Relaxed structures from a DFT study of interstitial Ta in MoS2 (P63/mmc)

They can include metastable forms and reference structures, such as a clean host or a free molecule. Learned potentials proposed many of the starting structures, and made any amorphous part.

A periodic cell (Mo38S76Ta, charge +1, atomic moments summing to 1.5 μB), relaxed in r2SCAN+rVV10:
115
Lattice="-11.1062 -8.2442 0 1.5866 -13.7404 0 -3.1732 -5.4962 12.4361" pbc="T T T"
Ta 1.586 -13.74 0.004
S -9.513 -18.324 1.594
S -6.341 -18.311 1.58
S -7.928 -15.575 1.574
S -4.75 -15.559 1.57
S -1.571 -15.558 1.591
S -9.515 -12.827 1.579
S -6.353 -12.814 1.574
S -3.177 -12.814 1.576
S -7.94 -10.064 1.595
S -4.765 -10.066 1.574
S -1.589 -10.069 1.579
S -6.343 -7.323 1.579
S -3.172 -7.323 1.566
S 0.005 -7.333 1.574
S -4.751 -4.569 1.571
S -1.584 -4.579 1.574
S -7.962 -21.071 1.667
S 0.027 -12.813 1.662
S -11.094 -10.061 1.663
Mo -6.321 -20.134 3.141
Mo -7.932 -17.394 3.143
Mo -4.755 -17.392 3.126
Mo -9.514 -14.655 3.128
Mo -6.343 -14.649 3.125
Mo -3.169 -14.647 3.136
Mo -11.105 -11.936 3.145
Mo -7.93 -11.9 3.142
Mo -4.763 -11.901 3.127
Mo -1.614 -11.889 3.147
Mo -6.344 -9.156 3.141
Mo 0.007 -9.155 3.142
Mo -3.173 -9.15 3.127
Mo -4.754 -6.406 3.125
Mo -1.587 -6.408 3.124
Mo -3.169 -3.656 3.136
Mo -9.524 -20.086 3.234
Mo -0.024 -14.667 3.212
Mo -9.478 -9.185 3.227
S -7.908 -21.049 4.74
S -9.515 -18.263 4.741
S -6.33 -18.306 4.692
S -3.173 -18.317 4.682
S -11.106 -15.562 4.684
S -7.925 -15.559 4.686
S -4.761 -15.564 4.683
S -1.614 -15.582 4.721
S -9.513 -12.838 4.696
S -6.342 -12.825 4.686
S -3.19 -12.814 4.696
S -0.03 -12.806 4.741
S -11.107 -10.106 4.738
S -7.893 -10.092 4.736
S -4.753 -10.071 4.686
S -1.597 -10.059 4.695
S -6.33 -7.316 4.693
S -3.172 -7.322 4.681
S -1.59 -4.591 4.695
S -11.101 -22.89 7.748
S -6.361 -20.165 7.749
S -11.094 -17.422 7.747
S -4.798 -17.389 7.706
S -1.583 -17.375 7.704
S -12.662 -14.676 7.702
S -9.502 -14.668 7.746
S -3.178 -14.643 7.746
S -11.077 -11.899 7.721
S -6.361 -9.175 7.75
S -3.176 -9.218 7.702
S -4.783 -6.432 7.703
S -9.519 -20.16 7.761
S -7.938 -17.41 7.757
S -6.349 -14.656 7.756
S -7.93 -11.917 7.76
S -4.766 -11.922 7.756
S -1.585 -11.919 7.758
S -9.518 -9.165 7.761
Mo -3.213 -18.295 9.215
Mo -12.667 -12.815 9.23
Mo -3.167 -7.395 9.208
Mo -9.522 -23.826 9.306
Mo -11.104 -21.073 9.318
Mo -7.937 -21.075 9.318
Mo -12.698 -18.326 9.3
Mo -9.519 -18.332 9.315
Mo -6.347 -18.325 9.301
Mo -11.077 -15.592 9.296
Mo -7.928 -15.58 9.315
Mo -4.761 -15.582 9.3
Mo -1.586 -15.545 9.297
Mo -9.522 -12.835 9.306
Mo -6.348 -12.832 9.317
Mo -3.178 -12.826 9.315
Mo -7.936 -10.089 9.316
Mo -4.76 -10.087 9.3
Mo -6.369 -7.347 9.301
S -4.751 -17.418 10.847
S -1.597 -17.421 10.779
S -12.719 -14.668 10.781
S -3.178 -9.157 10.848
S -4.729 -6.41 10.775
S -11.107 -22.903 10.868
S -7.94 -22.912 10.871
S -9.519 -20.158 10.876
S -6.348 -20.158 10.864
S -12.695 -20.148 10.869
S -11.101 -17.412 10.863
S -7.926 -17.415 10.868
S -9.514 -14.667 10.866
S -6.338 -14.667 10.868
S -3.176 -14.655 10.864
S -11.12 -11.924 10.851
S -7.941 -11.922 10.872
S -4.763 -11.907 10.869
S -6.35 -9.17 10.862

A periodic cell (Mo38S76Ta, atomic moments summing to 0.8 μB), relaxed in r2SCAN+rVV10:
115
Lattice="-11.1062 -8.2442 0 1.5866 -13.7404 0 -3.1732 -5.4962 12.4361" pbc="T T T"
Ta -9.538 -21.929 0.516
S -11.104 -10.321 1.298
S -9.262 -7.223 1.34
S -0.195 -12.698 1.498
S -9.536 -18.31 1.609
S -6.321 -18.269 1.595
S -7.94 -15.561 1.593
S -4.766 -15.551 1.599
S -1.606 -15.554 1.594
S -9.53 -12.857 1.591
S -6.361 -12.817 1.589
S -3.231 -12.796 1.608
S -7.926 -10.072 1.573
S -4.774 -10.058 1.605
S -1.632 -10.026 1.617
S -6.313 -7.297 1.603
S -3.185 -7.314 1.618
S -0.013 -7.329 1.606
S -4.766 -4.566 1.599
S -1.607 -4.612 1.597
Mo -9.562 -9.104 3.049
Mo -9.574 -20.198 3.114
Mo -7.921 -17.385 3.147
Mo 0.007 -14.571 3.092
Mo -7.954 -11.911 3.134
Mo -6.357 -9.138 3.145
Mo -3.176 -3.665 3.145
Mo -6.317 -20.099 3.161
Mo -4.754 -17.377 3.16
Mo -9.528 -14.66 3.157
Mo -6.358 -14.642 3.154
Mo -3.19 -14.632 3.155
Mo -11.124 -11.939 3.155
Mo -4.797 -11.89 3.162
Mo -1.665 -11.855 3.185
Mo -3.202 -9.136 3.177
Mo -0.018 -9.148 3.166
Mo -4.761 -6.387 3.17
Mo -1.593 -6.411 3.17
S -7.957 -21.069 4.632
S -11.109 -10.023 4.61
S -7.997 -10.045 4.643
S -9.513 -18.347 4.676
S -6.35 -18.29 4.715
S -3.168 -18.291 4.721
S -11.107 -15.57 4.724
S -7.937 -15.569 4.711
S -4.764 -15.547 4.714
S -1.556 -15.544 4.666
S -9.53 -12.815 4.703
S -6.385 -12.809 4.709
S -3.219 -12.814 4.728
S -0.037 -12.801 4.687
S -4.8 -10.059 4.722
S -1.608 -10.04 4.737
S -6.358 -7.315 4.716
S -3.186 -7.307 4.732
S -1.599 -4.565 4.714
S -12.664 -14.675 7.746
S -11.106 -22.907 7.782
S -9.511 -20.166 7.777
S -6.34 -20.168 7.776
S -11.084 -17.421 7.766
S -7.923 -17.417 7.772
S -4.76 -17.405 7.759
S -1.574 -17.396 7.77
S -9.497 -14.671 7.764
S -6.33 -14.662 7.774
S -3.15 -14.664 7.785
S -11.082 -11.906 7.751
S -7.917 -11.912 7.769
S -4.748 -11.921 7.774
S -1.574 -11.924 7.775
S -9.512 -9.164 7.773
S -6.347 -9.166 7.772
S -3.163 -9.184 7.75
S -4.764 -6.43 7.757
Mo -9.512 -23.823 9.325
Mo -11.096 -21.077 9.338
Mo -7.926 -21.079 9.335
Mo -12.679 -18.33 9.318
Mo -9.505 -18.333 9.33
Mo -6.336 -18.332 9.326
Mo -3.172 -18.332 9.299
Mo -11.08 -15.59 9.317
Mo -7.915 -15.584 9.327
Mo -4.745 -15.579 9.33
Mo -12.665 -12.84 9.294
Mo -9.504 -12.835 9.315
Mo -6.335 -12.832 9.33
Mo -3.162 -12.83 9.337
Mo -7.928 -10.085 9.331
Mo -4.754 -10.083 9.319
Mo -6.343 -7.343 9.335
Mo -3.156 -7.346 9.289
Mo -1.573 -15.576 9.352
S -11.088 -22.906 10.899
S -7.926 -22.912 10.891
S -12.683 -20.152 10.891
S -9.508 -20.159 10.893
S -6.34 -20.16 10.891
S -1.572 -17.482 10.886
S -11.093 -17.417 10.882
S -7.919 -17.413 10.888
S -4.749 -17.416 10.871
S -12.696 -14.662 10.859
S -9.501 -14.664 10.879
S -6.334 -14.664 10.887
S -3.168 -14.66 10.898
S -11.088 -11.922 10.861
S -7.926 -11.919 10.884
S -4.752 -11.91 10.887
S -6.339 -9.175 10.888
S -3.161 -9.171 10.859
S -4.708 -6.405 10.875

A periodic cell (Mo38S76Ta, charge +5), relaxed in r2SCAN+rVV10:
115
Lattice="-11.1062 -8.2442 0 1.5866 -13.7404 0 -3.1732 -5.4962 12.4361" pbc="T T T"
Ta -9.521 -21.977 0.013
S -7.845 -21.018 1.465
S -9.516 -18.269 1.518
S -6.312 -18.278 1.537
S -7.92 -15.569 1.549
S -1.629 -15.59 1.52
S -9.501 -12.866 1.535
S -6.351 -12.83 1.55
S -3.224 -12.813 1.537
S -0.089 -12.772 1.464
S -11.106 -10.17 1.466
S -7.891 -10.098 1.52
S -4.762 -10.067 1.547
S -1.616 -10.035 1.535
S -6.297 -7.318 1.537
S -0.003 -7.327 1.545
S -4.753 -4.575 1.547
S -1.604 -4.619 1.536
S -4.764 -15.56 1.55
S -3.174 -7.324 1.55
Mo -9.518 -20.134 3.017
Mo -0.012 -14.658 3.021
Mo -9.506 -9.164 3.021
Mo -6.309 -20.127 3.069
Mo -7.922 -17.402 3.094
Mo -4.745 -17.389 3.107
Mo -9.515 -14.669 3.103
Mo -6.345 -14.652 3.113
Mo -3.175 -14.642 3.096
Mo -11.104 -11.946 3.069
Mo -7.938 -11.911 3.094
Mo -4.775 -11.898 3.106
Mo -1.621 -11.883 3.068
Mo -0.004 -9.159 3.091
Mo -6.345 -9.147 3.095
Mo -3.182 -9.148 3.107
Mo -4.747 -6.401 3.108
Mo -1.587 -6.419 3.106
Mo -3.165 -3.662 3.095
S -7.941 -21.069 4.581
S -9.517 -18.353 4.623
S -1.555 -15.55 4.628
S 0.01 -12.825 4.581
S -11.106 -10.064 4.582
S -7.963 -10.057 4.628
S -6.335 -18.324 4.654
S -3.158 -18.306 4.666
S -11.104 -15.585 4.662
S -7.931 -15.583 4.665
S -4.748 -15.56 4.667
S -9.53 -12.828 4.652
S -6.359 -12.815 4.665
S -3.171 -12.806 4.654
S -4.773 -10.065 4.665
S -1.591 -10.082 4.653
S -6.35 -7.311 4.655
S -3.172 -7.324 4.673
S -1.574 -4.578 4.655
S -11.118 -22.9 7.784
S -9.52 -20.155 7.766
S -6.342 -20.168 7.784
S -11.101 -17.397 7.785
S -7.92 -17.414 7.775
S -4.73 -17.422 7.81
S -9.522 -14.673 7.785
S -6.334 -14.664 7.773
S -3.162 -14.651 7.786
S -11.136 -11.929 7.808
S -7.944 -11.919 7.771
S -4.762 -11.897 7.773
S -1.588 -11.895 7.777
S -9.534 -9.172 7.772
S -6.358 -9.155 7.784
S -3.175 -9.129 7.81
S -1.587 -17.414 7.855
S -12.7 -14.654 7.853
S -4.754 -6.41 7.854
Mo -9.527 -23.817 9.343
Mo -11.105 -21.06 9.333
Mo -7.945 -21.078 9.331
Mo -12.688 -18.32 9.346
Mo -9.511 -18.331 9.332
Mo -6.347 -18.332 9.344
Mo -7.919 -15.581 9.334
Mo -4.754 -15.568 9.344
Mo -9.518 -12.837 9.342
Mo -6.348 -12.827 9.326
Mo -3.178 -12.81 9.336
Mo -7.947 -10.09 9.332
Mo -4.771 -10.077 9.343
Mo -3.187 -18.315 9.415
Mo -11.074 -15.595 9.37
Mo -1.588 -15.533 9.369
Mo -12.68 -12.821 9.414
Mo -6.382 -7.352 9.369
Mo -3.175 -7.346 9.413
S -11.089 -22.861 10.902
S -7.939 -22.904 10.891
S -12.69 -20.151 10.893
S -9.519 -20.155 10.888
S -6.392 -20.161 10.902
S -11.078 -17.442 10.902
S -7.93 -17.412 10.892
S -4.8 -17.382 10.918
S -9.472 -14.666 10.901
S -6.342 -14.649 10.889
S -3.191 -14.613 10.903
S -11.065 -11.89 10.916
S -7.929 -11.919 10.888
S -4.772 -11.909 10.889
S -6.379 -9.2 10.901
S -3.177 -9.208 10.917
S -1.585 -17.312 10.971
S -12.616 -14.704 10.972
S -4.837 -6.46 10.971

A periodic cell (Mo38S76Ta, charge +2, atomic moments summing to 2.3 μB), relaxed in r2SCAN+rVV10:
115
Lattice="-11.1062 -8.2442 0 1.5866 -13.7404 0 -3.1732 -5.4962 12.4361" pbc="T T T"
Ta -0.001 0 0
S -9.516 -18.332 1.598
S -6.336 -18.309 1.577
S -7.928 -15.58 1.571
S -4.751 -15.56 1.571
S -1.574 -15.56 1.598
S -9.517 -12.832 1.578
S -6.357 -12.818 1.572
S -3.185 -12.816 1.577
S -7.946 -10.066 1.6
S -4.771 -10.068 1.571
S -1.593 -10.068 1.575
S -6.338 -7.322 1.576
S -3.173 -7.325 1.564
S 0.002 -7.337 1.57
S -4.749 -4.569 1.571
S -1.586 -4.584 1.577
S -7.942 -21.069 1.662
S 0.009 -12.826 1.663
S -11.106 -10.064 1.665
Mo -6.317 -20.131 3.141
Mo -7.928 -17.402 3.139
Mo -4.751 -17.393 3.126
Mo -9.516 -14.663 3.125
Mo -6.346 -14.652 3.124
Mo -3.173 -14.648 3.139
Mo -11.105 -11.939 3.144
Mo -7.936 -11.907 3.14
Mo -4.77 -11.902 3.126
Mo -1.616 -11.889 3.142
Mo -6.348 -9.154 3.139
Mo -3.178 -9.152 3.124
Mo 0 -9.16 3.137
Mo -4.753 -6.406 3.124
Mo -1.588 -6.415 3.123
Mo -3.169 -3.659 3.139
Mo -9.519 -20.119 3.216
Mo -0.026 -14.666 3.217
Mo -9.494 -9.17 3.217
S -7.902 -21.046 4.738
S -9.517 -18.282 4.724
S -6.327 -18.305 4.692
S -3.172 -18.319 4.684
S -11.106 -15.57 4.682
S -7.926 -15.567 4.684
S -4.764 -15.564 4.684
S -1.617 -15.584 4.724
S -9.517 -12.845 4.693
S -6.347 -12.827 4.685
S -3.193 -12.811 4.693
S -0.031 -12.802 4.738
S -11.106 -10.108 4.738
S -7.904 -10.091 4.726
S -4.759 -10.071 4.684
S -1.601 -10.061 4.692
S -6.329 -7.316 4.691
S -3.173 -7.325 4.68
S -1.588 -4.598 4.693
S -11.104 -22.883 7.743
S -6.364 -20.165 7.745
S -11.092 -17.419 7.744
S -4.789 -17.39 7.71
S -1.587 -17.373 7.698
S -12.662 -14.679 7.698
S -9.499 -14.67 7.743
S -3.176 -14.636 7.743
S -11.075 -11.897 7.712
S -6.366 -9.176 7.744
S -3.176 -9.199 7.712
S -4.791 -6.435 7.698
S -9.52 -20.155 7.756
S -7.934 -17.41 7.752
S -6.346 -14.654 7.751
S -7.929 -11.917 7.752
S -4.767 -11.914 7.752
S -1.586 -11.911 7.754
S -9.521 -9.162 7.752
Mo -3.199 -18.31 9.219
Mo -12.667 -12.815 9.219
Mo -3.173 -7.362 9.22
Mo -9.524 -23.821 9.297
Mo -11.105 -21.065 9.313
Mo -7.94 -21.075 9.312
Mo -12.693 -18.321 9.299
Mo -9.515 -18.328 9.312
Mo -6.345 -18.327 9.297
Mo -11.077 -15.592 9.294
Mo -7.923 -15.579 9.31
Mo -4.757 -15.574 9.296
Mo -1.588 -15.542 9.292
Mo -9.519 -12.833 9.297
Mo -6.347 -12.829 9.312
Mo -3.177 -12.818 9.311
Mo -7.941 -10.088 9.31
Mo -4.765 -10.079 9.297
Mo -6.375 -7.35 9.295
S -4.746 -17.414 10.836
S -1.587 -17.417 10.771
S -12.702 -14.655 10.774
S -11.119 -11.921 10.838
S -3.177 -9.149 10.838
S -4.751 -6.411 10.774
S -11.106 -22.896 10.86
S -7.944 -22.912 10.866
S -9.52 -20.156 10.872
S -6.355 -20.159 10.86
S -12.695 -20.144 10.866
S -11.1 -17.413 10.861
S -7.921 -17.413 10.865
S -9.508 -14.665 10.859
S -6.335 -14.663 10.865
S -3.176 -14.649 10.858
S -7.942 -11.921 10.866
S -4.764 -11.901 10.866
S -6.357 -9.172 10.859

A periodic cell (Mo38S76Ta, charge +4, atomic moments summing to 0.8 μB), relaxed in r2SCAN+rVV10:
115
Lattice="-11.1062 -8.2442 0 1.5866 -13.7404 0 -3.1732 -5.4962 12.4361" pbc="T T T"
Ta -0.001 0 0.001
S -9.507 -18.29 1.547
S -1.605 -15.587 1.547
S -0.059 -12.783 1.51
S -7.856 -21.088 1.552
S -6.317 -18.294 1.559
S -7.92 -15.571 1.567
S -4.757 -15.56 1.564
S -9.5 -12.854 1.57
S -6.354 -12.824 1.574
S -3.213 -12.813 1.554
S -11.045 -10.127 1.556
S -7.901 -10.091 1.578
S -4.766 -10.066 1.572
S -1.608 -10.042 1.554
S -6.309 -7.324 1.57
S -3.172 -7.324 1.567
S 0.004 -7.33 1.563
S -4.749 -4.577 1.564
S -1.59 -4.607 1.559
Mo -9.509 -20.14 3.072
Mo -6.309 -20.127 3.109
Mo -7.918 -17.404 3.115
Mo -4.743 -17.39 3.12
Mo -9.511 -14.67 3.124
Mo -6.34 -14.653 3.128
Mo 0 -14.66 3.071
Mo -3.167 -14.643 3.112
Mo -11.103 -11.946 3.111
Mo -7.931 -11.913 3.136
Mo -4.768 -11.9 3.126
Mo -1.615 -11.885 3.093
Mo -9.479 -9.177 3.143
Mo -6.339 -9.152 3.136
Mo 0.001 -9.163 3.111
Mo -3.176 -9.15 3.124
Mo -4.744 -6.402 3.128
Mo -1.583 -6.419 3.121
Mo -3.16 -3.663 3.116
S 0.004 -12.822 4.622
S -7.926 -21.052 4.653
S -9.513 -18.342 4.655
S -6.329 -18.313 4.676
S -3.158 -18.306 4.682
S -11.104 -15.587 4.678
S -7.926 -15.582 4.682
S -4.743 -15.561 4.679
S -1.561 -15.556 4.656
S -9.528 -12.84 4.685
S -6.345 -12.826 4.689
S -3.168 -12.811 4.672
S -11.113 -10.084 4.653
S -7.922 -10.08 4.701
S -4.756 -10.07 4.689
S -1.587 -10.08 4.672
S -6.338 -7.308 4.686
S -3.167 -7.325 4.687
S -1.58 -4.588 4.679
S -9.526 -20.156 7.749
S -7.937 -17.411 7.747
S -4.771 -17.401 7.735
S -6.348 -14.655 7.747
S -11.113 -22.893 7.757
S -6.354 -20.173 7.75
S -11.106 -17.401 7.764
S -1.58 -17.397 7.783
S -12.697 -14.659 7.814
S -9.525 -14.67 7.764
S -3.165 -14.641 7.751
S -11.132 -11.925 7.78
S -7.949 -11.92 7.758
S -4.767 -11.899 7.754
S -1.589 -11.894 7.758
S -9.535 -9.175 7.754
S -6.364 -9.168 7.76
S -3.18 -9.139 7.781
S -4.767 -6.429 7.783
Mo -9.532 -23.818 9.321
Mo -11.109 -21.062 9.315
Mo -7.948 -21.078 9.309
Mo -12.694 -18.318 9.325
Mo -9.517 -18.331 9.312
Mo -6.354 -18.329 9.3
Mo -3.214 -18.304 9.293
Mo -11.077 -15.596 9.343
Mo -7.925 -15.581 9.311
Mo -4.762 -15.568 9.3
Mo -1.59 -15.535 9.326
Mo -9.526 -12.838 9.324
Mo -6.353 -12.828 9.308
Mo -3.181 -12.811 9.312
Mo -7.949 -10.091 9.316
Mo -4.775 -10.077 9.321
Mo -6.384 -7.354 9.327
Mo -12.693 -12.821 9.364
Mo -3.183 -7.341 9.364
S -11.102 -22.874 10.877
S -7.944 -22.904 10.872
S -12.696 -20.151 10.873
S -9.521 -20.157 10.869
S -6.384 -20.157 10.866
S -11.085 -17.439 10.883
S -7.927 -17.415 10.865
S -4.792 -17.389 10.858
S -1.647 -17.354 10.88
S -12.634 -14.697 10.926
S -9.48 -14.668 10.882
S -6.339 -14.657 10.863
S -3.193 -14.627 10.866
S -11.088 -11.894 10.889
S -7.936 -11.921 10.872
S -4.773 -11.91 10.87
S -6.375 -9.187 10.877
S -3.186 -9.191 10.889
S -4.837 -6.393 10.884

A periodic cell (Mo18S36Ta, charge +1, atomic moments summing to 1.6 μB), relaxed in r2SCAN+rVV10:
55
Lattice="9.5196 0 0 4.7598 8.2442 0 0 0 12.4361" pbc="T T T"
S 1.599 0.923 1.575
S 4.776 0.907 1.587
S 7.951 0.924 1.575
S 3.174 3.679 1.601
S 6.373 3.68 1.598
S 9.538 3.697 1.606
S 4.774 6.425 1.581
S 7.96 6.408 1.6
S 11.108 6.404 1.604
Mo 3.182 1.829 3.126
Mo 6.364 1.828 3.129
Mo 9.533 1.845 3.132
Mo 4.772 4.594 3.135
Mo 6.36 7.331 3.139
Mo 12.701 7.331 3.137
Mo 7.951 4.588 3.172
Mo 11.115 4.587 3.18
Mo 9.531 7.322 3.16
S 1.596 0.922 4.684
S 4.77 0.949 4.697
S 7.961 0.92 4.676
S 3.239 3.636 4.722
S 6.323 3.649 4.712
S 9.534 3.664 4.721
S 4.774 6.429 4.691
S 7.939 6.426 4.716
S 11.13 6.427 4.719
Ta 4.819 2.751 6.748
S 6.541 1.486 7.515
S 3.005 1.7 7.693
S 7.908 4.546 7.846
S 11.085 4.549 7.82
S 4.774 4.761 7.802
S 9.485 7.236 7.812
S 9.506 1.774 7.863
S 6.31 7.309 7.889
S 12.696 7.301 7.871
Mo 4.737 0.891 9.272
Mo 3.2 3.647 9.336
Mo 1.548 0.886 9.446
Mo 7.936 0.879 9.429
Mo 9.517 3.621 9.377
Mo 6.255 3.685 9.362
Mo 7.918 6.377 9.399
Mo 11.101 6.382 9.388
Mo 4.73 6.45 9.479
S 3.213 1.814 10.889
S 6.265 1.826 10.853
S 7.906 4.518 10.92
S 11.114 4.53 10.912
S 9.511 7.328 10.902
S 9.497 1.83 10.979
S 4.725 4.56 10.95
S 6.36 7.306 11.008
S 12.632 7.318 10.998

A periodic cell (Mo18S36Ta, charge -3, atomic moments summing to 1.6 μB), relaxed in r2SCAN+rVV10:
55
Lattice="9.5196 0 0 4.7598 8.2442 0 0 0 12.4361" pbc="T T T"
S 1.583 0.905 1.595
S 4.78 0.925 1.609
S 7.926 0.91 1.618
S 3.211 3.649 1.621
S 6.382 3.656 1.643
S 9.517 3.674 1.611
S 4.771 6.41 1.622
S 7.944 6.389 1.609
S 11.118 6.404 1.602
Mo 3.168 1.808 3.156
Mo 6.355 1.764 3.225
Mo 9.52 1.828 3.161
Mo 4.734 4.614 3.22
Mo 7.974 4.602 3.215
Mo 11.12 4.561 3.164
Mo 6.357 7.318 3.162
Mo 9.517 7.322 3.161
Mo 12.705 7.322 3.173
S 1.582 0.909 4.713
S 4.732 0.897 4.732
S 7.969 0.891 4.739
S 3.165 3.637 4.735
S 6.352 3.654 4.733
S 9.55 3.651 4.737
S 4.768 6.437 4.743
S 7.944 6.43 4.738
S 11.109 6.4 4.709
S 6.336 1.731 7.594
S 9.593 1.823 7.619
S 7.983 4.614 7.632
S 12.72 7.267 7.646
S 3.194 1.854 7.7
S 11.161 4.561 7.678
S 6.357 7.323 7.7
S 9.516 7.29 7.653
S 4.831 4.533 7.792
Mo 7.977 0.907 9.115
Mo 6.513 3.52 9.115
Mo 1.604 0.922 9.234
Mo 4.762 0.861 9.209
Mo 9.522 3.646 9.172
Mo 7.941 6.42 9.232
Mo 11.102 6.401 9.223
Mo 3.177 3.688 9.299
Mo 4.765 6.438 9.251
S 12.669 7.405 10.73
S 6.349 1.665 10.773
S 3.193 1.823 10.801
S 9.504 1.824 10.763
S 11.02 4.562 10.772
S 6.35 7.34 10.803
S 9.525 7.302 10.791
S 7.928 4.601 10.89
S 4.255 4.933 11.176
Ta 6.01 3.679 11.81

A periodic cell (Mo18S36Ta, charge +5), relaxed in r2SCAN+rVV10:
55
Lattice="9.5196 0 0 4.7598 8.2442 0 0 0 12.4361" pbc="T T T"
S 1.539 0.901 1.527
S 4.773 0.889 1.533
S 7.925 6.34 1.516
S 7.918 0.874 1.571
S 6.33 3.625 1.567
S 9.515 3.629 1.553
S 3.165 3.652 1.575
S 4.727 6.363 1.58
S 11.119 6.364 1.577
Mo 3.154 1.808 3.103
Mo 6.344 1.798 3.111
Mo 9.489 1.802 3.109
Mo 4.752 4.534 3.134
Mo 7.921 4.519 3.104
Mo 11.083 4.533 3.128
Mo 6.32 7.28 3.101
Mo 9.518 7.273 3.103
Mo 12.678 7.295 3.136
S 1.573 0.878 4.654
S 4.745 0.876 4.652
S 7.923 0.898 4.686
S 3.16 3.612 4.682
S 6.353 3.62 4.683
S 9.493 3.618 4.683
S 4.766 6.382 4.684
S 7.92 6.37 4.652
S 11.081 6.377 4.685
S 3.145 1.797 7.84
S 6.298 1.798 7.81
S 9.514 1.804 7.815
S 4.727 4.558 7.786
S 7.91 4.579 7.816
S 11.083 4.561 7.787
S 6.34 7.317 7.84
S 9.479 7.312 7.837
S 12.665 7.301 7.786
Mo 1.555 0.906 9.413
Mo 4.745 0.901 9.407
Mo 7.909 0.894 9.354
Mo 6.319 3.647 9.354
Mo 9.502 3.648 9.362
Mo 3.148 3.673 9.364
Mo 4.719 6.383 9.359
Mo 7.913 6.382 9.412
Mo 11.104 6.378 9.362
S 6.347 1.824 10.917
S 9.46 1.824 10.922
S 7.902 4.521 10.922
S 4.734 4.56 10.909
S 11.078 4.557 10.924
S 12.669 7.305 10.906
S 3.148 1.918 10.971
S 9.59 7.249 10.963
S 6.234 7.254 10.956
Ta 7.909 8.216 12.357

A periodic cell (Mo38S76Ta, charge +5), relaxed in r2SCAN+rVV10:
115
Lattice="-11.1062 -8.2442 0 1.5866 -13.7404 0 -3.1732 -5.4962 12.4361" pbc="T T T"
S -7.888 -21.072 1.532
S -9.485 -18.297 1.533
S -6.334 -18.327 1.54
S -7.93 -15.572 1.545
S -4.791 -15.599 1.524
S -1.58 -15.632 1.466
S -9.52 -12.841 1.544
S -6.384 -12.827 1.533
S -3.22 -12.803 1.471
S 0.054 -12.809 1.47
S -11.067 -10.106 1.523
S -7.932 -10.08 1.541
S -4.779 -10.054 1.531
S -1.577 -10.046 1.524
S -6.342 -7.337 1.542
S -3.17 -7.342 1.539
S 0.018 -7.34 1.544
S -4.769 -4.624 1.53
S -1.565 -4.628 1.53
Mo -3.182 -14.672 3.037
Mo 0.022 -14.674 3.038
Mo -1.579 -11.9 3.036
Mo -6.33 -20.154 3.098
Mo -9.483 -20.143 3.065
Mo -7.914 -17.403 3.099
Mo -4.745 -17.415 3.091
Mo -9.513 -14.665 3.106
Mo -6.342 -14.655 3.094
Mo -11.108 -11.923 3.091
Mo -7.942 -11.91 3.098
Mo -4.784 -11.898 3.064
Mo -9.515 -9.159 3.092
Mo -6.349 -9.161 3.099
Mo -3.173 -9.172 3.089
Mo 0.017 -9.172 3.092
Mo -4.755 -6.43 3.096
Mo -1.577 -6.436 3.095
Mo -3.166 -3.707 3.061
S -7.931 -21.063 4.647
S -9.5 -18.338 4.647
S -3.153 -18.332 4.645
S -4.731 -15.568 4.633
S -1.581 -15.581 4.588
S -6.34 -12.817 4.647
S -3.166 -12.834 4.589
S 0.005 -12.834 4.589
S -11.124 -10.074 4.632
S -4.762 -10.095 4.647
S -1.579 -10.111 4.63
S -1.595 -4.597 4.644
S -6.327 -18.321 4.658
S -11.099 -15.593 4.658
S -7.918 -15.575 4.661
S -9.525 -12.829 4.658
S -7.939 -10.077 4.657
S -6.34 -7.335 4.661
S -3.168 -7.35 4.654
S -1.592 -11.901 7.748
S -11.127 -22.905 7.757
S -9.52 -20.156 7.77
S -11.093 -17.404 7.759
S -7.9 -17.415 7.807
S -1.626 -17.418 7.803
S -12.697 -14.662 7.77
S -9.508 -14.654 7.759
S -6.34 -14.64 7.773
S -3.19 -14.646 7.769
S -11.124 -11.911 7.756
S -7.94 -11.884 7.759
S -4.767 -11.882 7.761
S -9.536 -9.146 7.77
S -6.353 -9.111 7.806
S -3.172 -9.144 7.769
S -6.34 -20.137 7.854
S -4.764 -17.408 7.854
S -4.776 -6.398 7.851
Mo -9.54 -23.822 9.316
Mo -11.125 -21.068 9.313
Mo -12.687 -18.322 9.313
Mo -9.524 -18.321 9.332
Mo -11.092 -15.571 9.317
Mo -7.931 -15.558 9.333
Mo -1.599 -15.563 9.331
Mo -12.696 -12.827 9.329
Mo -9.525 -12.817 9.31
Mo -6.356 -12.798 9.32
Mo -3.177 -12.803 9.316
Mo -7.949 -10.066 9.332
Mo -4.76 -10.065 9.333
Mo -7.981 -21.087 9.358
Mo -6.361 -18.307 9.423
Mo -3.166 -18.308 9.419
Mo -4.765 -15.514 9.359
Mo -6.352 -7.333 9.42
Mo -3.135 -7.346 9.356
S -11.117 -22.894 10.876
S -7.976 -22.937 10.888
S -9.58 -20.152 10.888
S -12.697 -20.144 10.871
S -11.109 -17.401 10.876
S -7.984 -17.369 10.912
S -1.543 -17.372 10.91
S -12.64 -14.657 10.887
S -9.519 -14.638 10.875
S -6.372 -14.595 10.891
S -3.157 -14.597 10.888
S -11.106 -11.91 10.873
S -7.951 -11.9 10.875
S -4.761 -11.897 10.878
S -6.354 -9.205 10.911
S -3.143 -9.195 10.888
S -6.461 -20.21 10.962
S -4.761 -17.271 10.964
S -4.652 -6.468 10.96
Ta -4.764 -19.232 12.322
